Relaxed structures: CrPt6Au

In CrPt6Au, the spins of the Cr atoms were started parallel, alternating in sign from one plane of Cr to the next, or absent. The atoms, the lattice and the sizes of the moments relaxed in each state.

CrPt6Au (P4/mmm), spins ferromagnetic, relaxed in PBEsol (VASP):
{"group": "P4/mmm", "cell": {"a": 3.895, "c": 7.842}, "sites": [["Au", "1b", 0, 0, 0.5], ["Cr", "1a", 0, 0, 0], ["Pt", "1c", 0.5, 0.5, 0], ["Pt", "1d", 0.5, 0.5, 0.5], ["Pt", "4i", 0, 0.5, 0.2369]]}

CrPt6Au (P4/mmm), spins alternating (001) planes, relaxed in r2SCAN (VASP):
{"group": "P4/mmm", "cell": {"a": 3.936, "c": 7.913}, "sites": [["Au", "1b", 0, 0, 0.5], ["Cr", "1a", 0, 0, 0], ["Pt", "1c", 0.5, 0.5, 0], ["Pt", "1d", 0.5, 0.5, 0.5], ["Pt", "4i", 0, 0.5, 0.2388]]}

CrPt6Au (P4/mmm), spins alternating (001) planes, relaxed in PBEsol (VASP):
{"group": "P4/mmm", "cell": {"a": 3.9, "c": 7.83}, "sites": [["Au", "1b", 0, 0, 0.5], ["Cr", "1a", 0, 0, 0], ["Pt", "1c", 0.5, 0.5, 0], ["Pt", "1d", 0.5, 0.5, 0.5], ["Pt", "4i", 0, 0.5, 0.2373]]}

CrPt6Au (started in P4/mmm), spins alternating (100) planes, relaxed in r2SCAN (VASP):
{"group": "Pmmm", "cell": {"a": 3.942, "b": 3.943, "c": 7.889}, "sites": [["Au", "1c", 0, 0, 0.5], ["Cr", "1a", 0, 0, 0], ["Pt", "1f", 0.5, 0.5, 0], ["Pt", "1h", 0.5, 0.5, 0.5], ["Pt", "2r", 0, 0.5, 0.2389], ["Pt", "2s", 0.5, 0, 0.2382]]}

CrPt6Au (started in P4/mmm), spins alternating (100) planes, relaxed in PBEsol (VASP):
{"group": "Pmmm", "cell": {"a": 3.901, "b": 3.907, "c": 7.817}, "sites": [["Au", "1c", 0, 0, 0.5], ["Cr", "1a", 0, 0, 0], ["Pt", "1f", 0.5, 0.5, 0], ["Pt", "1h", 0.5, 0.5, 0.5], ["Pt", "2r", 0, 0.5, 0.2376], ["Pt", "2s", 0.5, 0, 0.2369]]}

CrPt6Au (P4/mmm), spins alternating (110) planes, relaxed in r2SCAN (VASP):
{"group": "P4/mmm", "cell": {"a": 3.939, "c": 7.908}, "sites": [["Au", "1b", 0, 0, 0.5], ["Cr", "1a", 0, 0, 0], ["Pt", "1c", 0.5, 0.5, 0], ["Pt", "1d", 0.5, 0.5, 0.5], ["Pt", "4i", 0, 0.5, 0.2389]]}

CrPt6Au (P4/mmm), spins alternating (110) planes, relaxed in PBEsol (VASP):
{"group": "P4/mmm", "cell": {"a": 3.906, "c": 7.807}, "sites": [["Au", "1b", 0, 0, 0.5], ["Cr", "1a", 0, 0, 0], ["Pt", "1c", 0.5, 0.5, 0], ["Pt", "1d", 0.5, 0.5, 0.5], ["Pt", "4i", 0, 0.5, 0.2368]]}

CrPt6Au (P4/mmm), no spin, relaxed in r2SCAN (VASP):
{"group": "P4/mmm", "cell": {"a": 3.906, "c": 7.907}, "sites": [["Au", "1b", 0, 0, 0.5], ["Cr", "1a", 0, 0, 0], ["Pt", "1c", 0.5, 0.5, 0], ["Pt", "1d", 0.5, 0.5, 0.5], ["Pt", "4i", 0, 0.5, 0.2346]]}

CrPt6Au (P4/mmm), no spin, relaxed in PBEsol (VASP):
{"group": "P4/mmm", "cell": {"a": 3.883, "c": 7.835}, "sites": [["Au", "1b", 0, 0, 0.5], ["Cr", "1a", 0, 0, 0], ["Pt", "1c", 0.5, 0.5, 0], ["Pt", "1d", 0.5, 0.5, 0.5], ["Pt", "4i", 0, 0.5, 0.2354]]}
